Relaxed structures: TaW3Mo2N6

One point defect at a time was put into TaW3Mo2N6: Mo vacancy (site 1 of 2); Ta-on-W antisite (site 3 of 3). The perfect cell has 36 atoms. Its lattice was held, and the atoms relaxed.

TaW3Mo2N6 (Cm), relaxed in r2SCAN:
{"group": "Cm", "cell": {"a": 12.528, "b": 2.874, "c": 7.578, "beta": 115.54}, "sites": [["Mo", "2a", 0.2489, 0, 0.7461], ["Mo", "2a", 0.2504, 0.5, 0.2505], ["N", "2a", 0.1049, 0.5, 0.7237], ["N", "2a", 0.1069, 0, 0.226], ["N", "2a", 0.277, 0, 0.0522], ["N", "2a", 0.2816, 0.5, 0.5513], ["N", "2a", 0.448, 0, 0.89], ["N", "2a", 0.4484, 0.5, 0.3908], ["Ta", "2a", 0.4156, 0.5, 0.0831], ["W", "2a", 0.0844, 0, 0.9173], ["W", "2a", 0.0852, 0.5, 0.4198], ["W", "2a", 0.4153, 0, 0.5824]]}

TaW3Mo2N6 (Cm), relaxed in PBEsol:
{"group": "Cm", "cell": {"a": 12.46, "b": 2.86, "c": 7.544, "beta": 115.53}, "sites": [["Mo", "2a", 0.2486, 0, 0.7463], ["Mo", "2a", 0.2502, 0.5, 0.2506], ["N", "2a", 0.106, 0.5, 0.7236], ["N", "2a", 0.1078, 0, 0.2255], ["N", "2a", 0.2767, 0, 0.0525], ["N", "2a", 0.281, 0.5, 0.5517], ["N", "2a", 0.4475, 0, 0.8894], ["N", "2a", 0.4479, 0.5, 0.3907], ["Ta", "2a", 0.4155, 0.5, 0.0829], ["W", "2a", 0.0845, 0, 0.9176], ["W", "2a", 0.0855, 0.5, 0.4201], ["W", "2a", 0.4154, 0, 0.5823]]}

A neutral Mo vacancy (site 1 of 2) in TaW3Mo2N6 (Cm), 36-atom cell, relaxed in r2SCAN:
35
Lattice="-3.3096 0 6.8173 6.2639 -4.3113 0.0388 6.2639 4.3113 0.0388" pbc="T T T"
W 4.931 -1.436 0.599
W 11.195 -0.001 0.637
W 4.879 1.437 0.635
N 6.485 -2.874 0.805
N 6.557 -0.011 0.798
N 6.557 2.885 0.798
Mo 2.292 -1.484 1.749
Mo 8.556 0.047 1.788
N 4.043 -2.874 1.932
N 4.066 -0.01 1.916
N 4.066 2.884 1.916
W 6.029 -2.874 2.858
W 5.933 -0.01 2.902
W 5.933 2.884 2.902
N 7.503 -1.423 3.121
N 1.239 -0.014 3.082
N 7.497 1.437 3.14
W 3.316 -2.874 3.977
W 3.268 0.003 3.977
W 3.268 2.872 3.977
N 4.911 -1.442 4.19
N -1.353 0.005 4.151
N 4.873 1.437 4.198
Mo 0.649 -0.019 5.114
Mo 6.913 -1.418 5.152
Mo 6.901 1.437 5.186
N 2.344 -1.45 5.317
N 2.379 1.437 5.268
N 8.607 0.013 5.355
Ta 4.294 -1.447 6.308
Ta -1.97 0.01 6.269
Ta 4.257 1.437 6.296
N -0.257 1.437 6.392
N -0.362 -1.44 6.491
N 5.902 0.003 6.529

A neutral Mo vacancy (site 1 of 2) in TaW3Mo2N6 (Cm), 36-atom cell, relaxed in PBEsol:
35
Lattice="-3.2929 0 6.7879 6.23 -4.2904 0.0375 6.23 4.2904 0.0375" pbc="T T T"
W 4.905 -1.429 0.594
W 11.135 -0.001 0.632
W 4.851 1.43 0.628
N 6.456 -2.86 0.799
N 6.527 -0.011 0.798
N 6.527 2.872 0.798
Mo 2.283 -1.474 1.745
Mo 8.513 0.044 1.782
N 4.013 -2.86 1.922
N 4.029 -0.008 1.907
N 4.029 2.869 1.907
W 5.996 -2.86 2.845
W 5.9 -0.008 2.888
W 5.9 2.869 2.888
N 7.475 -1.418 3.102
N 1.245 -0.013 3.065
N 7.465 1.43 3.121
W 3.295 -2.86 3.957
W 3.246 0 3.956
W 3.246 2.86 3.956
N -1.341 0.004 4.135
N 4.889 -1.434 4.172
N 4.848 1.43 4.177
Mo 6.875 -1.413 5.131
Mo 0.645 -0.017 5.093
N 2.35 1.43 5.249
Mo 6.865 1.43 5.156
N 2.32 -1.443 5.295
N 8.55 0.013 5.332
Ta -1.961 0.01 6.243
Ta 4.269 -1.44 6.28
Ta 4.234 1.43 6.27
N -0.261 1.43 6.366
N -0.356 -1.432 6.461
N 5.874 0.002 6.499

A neutral Ta-on-W antisite (site 3 of 3) in TaW3Mo2N6 (Cm), 36-atom cell, relaxed in r2SCAN:
36
Lattice="-3.3096 0 6.8173 6.2639 -4.3113 0.0388 6.2639 4.3113 0.0388" pbc="T T T"
W 4.931 -1.439 0.587
W 11.197 0 0.632
W 4.931 1.439 0.587
N 6.552 -2.875 0.794
N 6.541 0 0.797
N 6.552 2.875 0.794
Mo 2.309 -1.447 1.743
Mo 2.309 1.447 1.743
Mo 8.57 0 1.792
N 4.04 -2.875 1.912
N 4.017 0 1.904
N 4.04 2.875 1.912
W 5.948 -2.891 2.893
Ta 5.934 0 2.894
W 5.948 2.891 2.893
N 7.526 -1.448 3.114
N 1.27 0 3.078
N 7.526 1.448 3.114
W 3.274 -2.874 3.985
W 3.274 0 3.993
W 3.274 2.874 3.985
N 4.904 -1.442 4.196
N -1.387 0 4.165
N 4.904 1.442 4.196
Mo 0.639 0 5.127
Mo 6.916 -1.452 5.178
Mo 6.916 1.452 5.178
N 2.371 -1.439 5.303
N 2.371 1.439 5.303
N 8.614 0 5.351
Ta 4.289 -1.437 6.296
Ta -1.983 0 6.26
Ta 4.289 1.437 6.296
N -0.359 -1.434 6.482
N 5.923 0 6.52
N -0.359 1.434 6.482

A neutral Ta-on-W antisite (site 3 of 3) in TaW3Mo2N6 (Cm), 36-atom cell, relaxed in PBEsol:
36
Lattice="-3.2929 0 6.7879 6.23 -4.2904 0.0375 6.23 4.2904 0.0375" pbc="T T T"
W 4.904 -1.432 0.581
W 11.136 0 0.627
W 4.904 1.432 0.581
N 6.52 -2.861 0.794
N 6.512 0 0.793
N 6.52 2.861 0.794
Mo 2.298 -1.435 1.735
Mo 2.298 1.435 1.735
Mo 8.527 0 1.781
N 4.002 -2.861 1.904
N 3.986 0 1.895
N 4.002 2.861 1.904
W 5.912 -2.876 2.88
Ta 5.903 0 2.88
W 5.912 2.876 2.88
N 7.493 -1.443 3.097
N 1.269 0 3.06
N 7.493 1.443 3.097
W 3.254 -2.861 3.965
W 3.253 0 3.972
W 3.254 2.861 3.965
N -1.373 0 4.146
N 4.88 -1.436 4.178
N 4.88 1.436 4.178
Mo 0.638 0 5.105
Mo 6.879 -1.442 5.153
Mo 6.879 1.442 5.153
N 2.345 -1.431 5.282
N 8.557 0 5.329
N 2.345 1.431 5.282
Ta -1.973 0 6.233
Ta 4.264 -1.43 6.269
Ta 4.264 1.43 6.269
N -0.35 -1.428 6.451
N 5.894 0 6.488
N -0.35 1.428 6.451
